Relaxed structures: Pd3ZnO6

One point defect at a time was put into Pd3ZnO6: Pd vacancy (4-fold site); Pd vacancy (6-fold site); Zn interstitial. The perfect cell has 40 atoms. Its lattice was held, and the atoms relaxed.

Pd3ZnO6 (Cmmm), relaxed in r2SCAN+D3(BJ):
{"group": "Cmmm", "cell": {"a": 7.1, "b": 9.89, "c": 3.102}, "sites": [["O", "4j", 0, 0.15, 0.5], ["O", "8p", 0.2089, 0.3733, 0], ["Pd", "2b", 0, 0.5, 0], ["Pd", "4f", 0.25, 0.25, 0.5], ["Zn", "2a", 0, 0, 0]]}

A neutral Pd vacancy (4-fold site) in Pd3ZnO6 (Cmmm), 40-atom cell, spin-polarized, relaxed in r2SCAN:
{"group": "Immm", "cell": {"a": 7.118, "b": 9.903, "c": 12.45}, "sites": [["O", "8l", 0, 0.1472, 0.1212], ["O", "8l", 0, 0.1487, 0.3734], ["O", "8n", 0.1842, 0.367, 0.5], ["O", "8n", 0.2098, 0.3734, 0], ["O", "16o", 0.2061, 0.3717, 0.2504], ["Pd", "2d", 0, 0.5, 0], ["Pd", "4j", 0, 0.5, 0.2492], ["Pd", "16o", 0.2471, 0.251, 0.3767], ["Zn", "2a", 0, 0, 0], ["Zn", "2c", 0, 0, 0.5], ["Zn", "4i", 0, 0, 0.2475]]}

A neutral Pd vacancy (4-fold site) in Pd3ZnO6 (Cmmm), 40-atom cell, spin-polarized, relaxed in PBEsol:
{"group": "Immm", "cell": {"a": 7.079, "b": 9.856, "c": 12.448}, "sites": [["O", "8l", 0, 0.1475, 0.1223], ["O", "8l", 0, 0.1497, 0.3743], ["O", "8n", 0.1906, 0.3687, 0.5], ["O", "8n", 0.2099, 0.3732, 0], ["O", "16o", 0.2076, 0.3722, 0.2502], ["Pd", "2d", 0, 0.5, 0], ["Pd", "4j", 0, 0.5, 0.2483], ["Pd", "16o", 0.2484, 0.2515, 0.3767], ["Zn", "2a", 0, 0, 0], ["Zn", "2c", 0, 0, 0.5], ["Zn", "4i", 0, 0, 0.2486]]}

A neutral Pd vacancy (4-fold site) in Pd3ZnO6 (Cmmm), 40-atom cell, spin-polarized, relaxed in r2SCAN+D3(BJ):
{"group": "Immm", "cell": {"a": 7.1, "b": 9.89, "c": 12.408}, "sites": [["O", "8l", 0, 0.1471, 0.1209], ["O", "8l", 0, 0.1487, 0.3732], ["O", "8n", 0.1822, 0.3673, 0.5], ["O", "8n", 0.2103, 0.3735, 0], ["O", "16o", 0.2064, 0.3719, 0.2503], ["Pd", "2d", 0, 0.5, 0], ["Pd", "4j", 0, 0.5, 0.2491], ["Pd", "16o", 0.2468, 0.2511, 0.3767], ["Zn", "2a", 0, 0, 0], ["Zn", "2c", 0, 0, 0.5], ["Zn", "4i", 0, 0, 0.2473]]}

A neutral Pd vacancy (6-fold site) in Pd3ZnO6 (Cmmm), 40-atom cell, spin-polarized, relaxed in r2SCAN:
{"group": "C2/m", "cell": {"a": 12.196, "b": 12.45, "c": 7.118, "beta": 125.71}, "sites": [["O", "4i", 0.0952, 0, 0.8453], ["O", "4i", 0.1228, 0.5, 0.9017], ["O", "8j", 0.1008, 0.2476, 0.8518], ["O", "8j", 0.1182, 0.372, 0.1691], ["O", "8j", 0.123, 0.1234, 0.1636], ["O", "8j", 0.1241, 0.1231, 0.5761], ["O", "8j", 0.1264, 0.3665, 0.5873], ["Pd", "2a", 0, 0, 0], ["Pd", "2b", 0, 0.5, 0], ["Pd", "2c", 0, 0, 0.5], ["Pd", "4g", 0, 0.2478, 0], ["Pd", "4h", 0, 0.2495, 0.5], ["Pd", "8j", 0.2455, 0.3724, 0.5015], ["Zn", "8j", 0.248, 0.3766, 0.9946]]}

A neutral Pd vacancy (6-fold site) in Pd3ZnO6 (Cmmm), 40-atom cell, spin-polarized, relaxed in PBEsol:
{"group": "C2/m", "cell": {"a": 12.135, "b": 12.448, "c": 7.079, "beta": 125.68}, "sites": [["O", "4i", 0.0952, 0, 0.8457], ["O", "4i", 0.1234, 0.5, 0.903], ["O", "8j", 0.1007, 0.2472, 0.8521], ["O", "8j", 0.1184, 0.372, 0.1687], ["O", "8j", 0.1227, 0.1235, 0.1634], ["O", "8j", 0.1244, 0.1231, 0.5785], ["O", "8j", 0.127, 0.3664, 0.5898], ["Pd", "2a", 0, 0, 0], ["Pd", "2b", 0, 0.5, 0], ["Pd", "2c", 0, 0, 0.5], ["Pd", "4g", 0, 0.248, 0], ["Pd", "4h", 0, 0.2496, 0.5], ["Pd", "8j", 0.2464, 0.372, 0.5019], ["Zn", "8j", 0.2466, 0.3762, 0.9888]]}

A neutral Pd vacancy (6-fold site) in Pd3ZnO6 (Cmmm), 40-atom cell, spin-polarized, relaxed in r2SCAN+D3(BJ):
{"group": "C2/m", "cell": {"a": 12.174, "b": 12.408, "c": 7.1, "beta": 125.67}, "sites": [["O", "4i", 0.0954, 0, 0.8454], ["O", "4i", 0.1219, 0.5, 0.8995], ["O", "8j", 0.1009, 0.2478, 0.8517], ["O", "8j", 0.1186, 0.3722, 0.1689], ["O", "8j", 0.1233, 0.1234, 0.1633], ["O", "8j", 0.1241, 0.1234, 0.5765], ["O", "8j", 0.126, 0.3677, 0.587], ["Pd", "2a", 0, 0, 0], ["Pd", "2b", 0, 0.5, 0], ["Pd", "2c", 0, 0, 0.5], ["Pd", "4g", 0, 0.248, 0], ["Pd", "4h", 0, 0.2502, 0.5], ["Pd", "8j", 0.2456, 0.3726, 0.5015], ["Zn", "8j", 0.2479, 0.3767, 0.9946]]}

A neutral Zn interstitial in Pd3ZnO6 (Cmmm), 40-atom cell, relaxed in r2SCAN:
{"group": "Imm2", "cell": {"a": 9.903, "b": 12.45, "c": 7.118}, "sites": [["O", "4c", 0.1445, 0.5, 0.9941], ["O", "4c", 0.1577, 0, 0.9955], ["O", "8e", 0.1238, 0.3737, 0.2889], ["O", "8e", 0.1254, 0.3737, 0.7075], ["O", "8e", 0.129, 0.1191, 0.6992], ["O", "8e", 0.1292, 0.1257, 0.2905], ["O", "8e", 0.1505, 0.252, 0.0002], ["Pd", "4c", 0.2386, 0.5, 0.2432], ["Pd", "4c", 0.2469, 0.5, 0.7476], ["Pd", "4d", 0, 0.1245, 0.4934], ["Pd", "4d", 0, 0.3744, 0.4986], ["Pd", "8e", 0.2479, 0.2478, 0.7494], ["Zn", "2a", 0, 0, 0.8176], ["Zn", "4d", 0, 0.147, 0.0618], ["Zn", "4d", 0, 0.3764, 0.9824]]}

A neutral Zn interstitial in Pd3ZnO6 (Cmmm), 40-atom cell, relaxed in PBEsol:
{"group": "Imm2", "cell": {"a": 9.856, "b": 12.448, "c": 7.079}, "sites": [["O", "4c", 0.1444, 0, 0.0058], ["O", "4c", 0.1597, 0.5, 0.0044], ["O", "8e", 0.1232, 0.1263, 0.7125], ["O", "8e", 0.1249, 0.1264, 0.2913], ["O", "8e", 0.129, 0.3748, 0.7104], ["O", "8e", 0.1292, 0.3803, 0.3], ["O", "8e", 0.1509, 0.2478, 0.9998], ["Pd", "4c", 0.2386, 0, 0.7568], ["Pd", "4c", 0.2465, 0, 0.2523], ["Pd", "4d", 0, 0.1256, 0.5014], ["Pd", "4d", 0, 0.3763, 0.5064], ["Pd", "8e", 0.2481, 0.2519, 0.2505], ["Zn", "2b", 0, 0.5, 0.1811], ["Zn", "4d", 0, 0.1237, 0.0148], ["Zn", "4d", 0, 0.3531, 0.942]]}

A neutral Zn interstitial in Pd3ZnO6 (Cmmm), 40-atom cell, relaxed in r2SCAN+D3(BJ):
{"group": "Imm2", "cell": {"a": 9.89, "b": 12.408, "c": 7.1}, "sites": [["O", "4c", 0.1444, 0, 0.0057], ["O", "4c", 0.1575, 0.5, 0.0044], ["O", "8e", 0.1236, 0.1264, 0.7114], ["O", "8e", 0.1252, 0.1263, 0.2922], ["O", "8e", 0.129, 0.3807, 0.3006], ["O", "8e", 0.1292, 0.3745, 0.7096], ["O", "8e", 0.1505, 0.2482, 0.9999], ["Pd", "4c", 0.2386, 0, 0.7567], ["Pd", "4c", 0.2469, 0, 0.2523], ["Pd", "4d", 0, 0.1256, 0.5014], ["Pd", "4d", 0, 0.3754, 0.5066], ["Pd", "8e", 0.2479, 0.2521, 0.2506], ["Zn", "2b", 0, 0.5, 0.1837], ["Zn", "4d", 0, 0.1238, 0.0171], ["Zn", "4d", 0, 0.3536, 0.9389]]}
